Li3AgBr4 (R-3m)

This crystal was built from Li3AgF4 (R-3m; itself made from LiF by substitution) by replacing F by Br.

VASP relaxed the cell in PBEsol, with PBE PAW potentials (Li_sv, Br, Ag), a 520 eV cutoff, Gaussian smearing of 0.02 eV. A copy was also relaxed with the machine-learned potential SevenNet-l3i5+D3(BJ).

Computing times, on virtual CPUs of a shared server
Method | k-points | One run
PBEsol (VASP) | 9×9×9 | 3.9 min on 16 CPUs
SevenNet-l3i5+D3(BJ) | n/a | under 1 s on 1 CPU
One run is the wall time to compute the 8-atom cell from scratch, at fixed geometry with those k-points, plus any analysis of its bands, orbitals and charges, which differs between methods.

The formation energy's elemental references include the Br2 molecule.

data_Li3AgBr4
_symmetry_space_group_name_H-M 'R-3m'
_symmetry_Int_Tables_number 166
_cell_length_a 3.882
_cell_length_b 3.882
_cell_length_c 38.14
_cell_angle_alpha 90
_cell_angle_beta 90
_cell_angle_gamma 120
loop_
_atom_site_label
_atom_site_fract_x
_atom_site_fract_y
_atom_site_fract_z
Li1 0 0 0.2478
Li2 0 0 0.5
Br1 0 0 0.3784
Br2 0 0 0.1261
Ag1 0 0 0

Li has 6 Br at 2.72 Å; Ag has 6 Br at 2.83 Å.

Property | PBEsol | SevenNet-l3i5+D3(BJ)
Band gap (eV) | 2.88 | n/a
Formation energy (eV/atom) | −1.341 | −1.422
Volume per atom (Å³) | 20.74 | 20.78
Bulk modulus (GPa) | n/a | 34
Harmonic-mean electron mass (m_e) | 0.349 | n/a

In PBEsol the gap is direct; the valence edge is mainly Br p and Ag d; the conduction edge is mainly Ag s and Br s.

At 0 K, SevenNet-l3i5+D3(BJ) finds no imaginary vibration at the zone centre.